Monoclinic LiBiV2O7 from first principles

The starting structure is that of LiBiP2O7 (P21), with P replaced by V.

Method
VASP relaxed the atoms and the lattice in PBE+U, with PBE PAW potentials (Li_sv, O, V_pv, Bi), a 520 eV cutoff, Gaussian smearing of 0.05 eV, U = 3.25 eV on V d and 5×3×3 k-points along the computed cell's own vectors. r2SCAN was run once at that geometry, with no U, from the same starting spins. The spins are collinear and spin–orbit coupling is left out, so no moment has an orbital part. An atom's moment is the part within a sphere round it, so the atoms' moments needn't add up to the cell's.

Computing times, on virtual CPUs of a shared server
Method | k-points | Work | Runs | Total CPU time
PBE+U (VASP) | 5×3×3 | 1 cell of 22 atoms, relaxed | 9 | 3 h
r2SCAN (VASP) | 5×3×3 | 1 cell of 22 atoms, fixed geometry | 1 | 56 min
A total includes any relaxation, mostly from another method's geometry, and further runs for band edges, spin states, other properties or references, whose cells and meshes can differ.

The PBE+U formation energy is against the pure elements, each relaxed by the same method but with no U on V. It includes the fitted corrections of Wang et al. (2021) that the Materials Project uses: −0.687 eV for each O and −1.700 eV for each V. In a test on known compounds, such values lay typically 0.05 eV per atom from measured enthalpies, and over 0.18 in one case of ten. It doesn't show whether the crystal is stable against other compounds.

Structure
The crystal is monoclinic (P21). Its 22-atom cell in POSCAR format:
LiBiV2O7
1.0
5.2066 0 -0.0886
0 9.2244 0
-2.4163 0 7.6079
Li O V Bi
2 14 4 2
Direct
0.8432 0.2172 0.3751
0.1568 0.7172 0.6249
0.6389 0.4016 0.7916
0.1395 0.2394 0.9167
0.8605 0.7394 0.0833
0.8558 0.3126 0.157
0.7669 0.7321 0.4609
0.7866 0.037 0.4905
0.6307 0.3824 0.431
0.2331 0.2321 0.5391
0.3611 0.9016 0.2084
0.337 0.5983 0.1186
0.663 0.0983 0.8814
0.3693 0.8824 0.569
0.2134 0.537 0.5095
0.1442 0.8126 0.843
0.8296 0.2618 0.9432
0.1704 0.7618 0.0568
0.5742 0.8899 0.4351
0.4258 0.3899 0.5649
0.2237 0.0512 0.7388
0.7763 0.5512 0.2612

Spin moments in μB, in the same order of atoms:
PBE+U: 0.00 0.00 0.00 0.00 0.00 0.00 0.00 0.00 0.00 0.00 0.00 0.00 0.00 0.00 0.00 0.00 0.00 0.00 0.00 0.00 0.00 0.00
r2SCAN: 0.00 0.00 0.00 0.00 0.00 0.00 0.00 0.00 0.00 0.00 0.00 0.00 0.00 0.00 0.00 0.00 0.00 0.00 0.00 0.00 0.00 0.00

Results
Net spin moment of the 22-atom cell: PBE+U gives 0.00 μB, r2SCAN gives 0.00 μB
Formation energy: PBE+U gives −2.267 eV/atom
Volume: PBE+U gives 16.52 Å³ per atom

In PBE+U the state given has no atom with a moment of 0.1 μB or more, and a gap at the computed k-points. Its spins started with sizes of 3 μB on V. The crystal was first relaxed from a start with parallel spins, and two other patterns of signs were then tried at that geometry. Both ended with much the same moments as the first. An order that wasn't tried may lie lower. The relaxation kept the symmetry of the atoms and their starting spins. Any distortions of under 0.02 Å were then averaged out.